Relaxed structures: BaMoO3

In BaMoO3, every Mo atom was replaced by V, Ta or Pb. Each began in the structure of BaMoO3, and the atoms and the lattice relaxed within its symmetry.

BaMoO3 (Pm-3m), relaxed in PBE (GPAW):
{"group": "Pm-3m", "cell": {"a": 4.065}, "sites": [["Ba", "1b", 0.5, 0.5, 0.5], ["Mo", "1a", 0, 0, 0], ["O", "3d", 0, 0, 0.5]]}

BaMoO3 (Pm-3m), relaxed in PBE+U (VASP):
{"group": "Pm-3m", "cell": {"a": 4.078}, "sites": [["Ba", "1b", 0.5, 0.5, 0.5], ["Mo", "1a", 0, 0, 0], ["O", "3d", 0, 0, 0.5]]}

BaVO3 (Pm-3m), spin-polarized, unstable to distortion according to a learned potential, relaxed in PBE (GPAW):
{"group": "Pm-3m", "cell": {"a": 3.967}, "sites": [["Ba", "1b", 0.5, 0.5, 0.5], ["O", "3d", 0, 0, 0.5], ["V", "1a", 0, 0, 0]]}

BaVO3 (Pm-3m), spin-polarized, unstable to distortion according to a learned potential, relaxed in PBE+U (VASP) (doubtful):
{"group": "Pm-3m", "cell": {"a": 3.982}, "sites": [["Ba", "1b", 0.5, 0.5, 0.5], ["O", "3d", 0, 0, 0.5], ["V", "1a", 0, 0, 0]]}

BaTaO3 (Pm-3m), relaxed in PBE (GPAW):
{"group": "Pm-3m", "cell": {"a": 4.127}, "sites": [["Ba", "1b", 0.5, 0.5, 0.5], ["O", "3d", 0, 0, 0.5], ["Ta", "1a", 0, 0, 0]]}

BaTaO3 (Pm-3m), relaxed in PBE+U (VASP):
{"group": "Pm-3m", "cell": {"a": 4.119}, "sites": [["Ba", "1b", 0.5, 0.5, 0.5], ["O", "3d", 0, 0, 0.5], ["Ta", "1a", 0, 0, 0]]}

BaPbO3 (Pm-3m), unstable to distortion according to a learned potential, relaxed in PBE (GPAW):
{"group": "Pm-3m", "cell": {"a": 4.343}, "sites": [["Ba", "1b", 0.5, 0.5, 0.5], ["O", "3d", 0, 0, 0.5], ["Pb", "1a", 0, 0, 0]]}

BaPbO3 (Pm-3m), unstable to distortion according to a learned potential, relaxed in PBE+U (VASP):
{"group": "Pm-3m", "cell": {"a": 4.351}, "sites": [["Ba", "1b", 0.5, 0.5, 0.5], ["O", "3d", 0, 0, 0.5], ["Pb", "1a", 0, 0, 0]]}

BaPbO3 (Pm-3m), unstable to distortion according to a learned potential, relaxed in r2SCAN (VASP):
{"group": "Pm-3m", "cell": {"a": 4.31}, "sites": [["Ba", "1b", 0.5, 0.5, 0.5], ["O", "3d", 0, 0, 0.5], ["Pb", "1a", 0, 0, 0]]}

BaPbO3 (Pm-3m), held on the lattice of BaMoO3, relaxed in PBE (GPAW):
{"group": "Pm-3m", "cell": {"a": 4.065}, "sites": [["Ba", "1b", 0.5, 0.5, 0.5], ["O", "3d", 0, 0, 0.5], ["Pb", "1a", 0, 0, 0]]}

BaPbO3 (Pm-3m), held on the lattice of BaMoO3, relaxed in PBE+U (VASP):
{"group": "Pm-3m", "cell": {"a": 4.078}, "sites": [["Ba", "1b", 0.5, 0.5, 0.5], ["O", "3d", 0, 0, 0.5], ["Pb", "1a", 0, 0, 0]]}
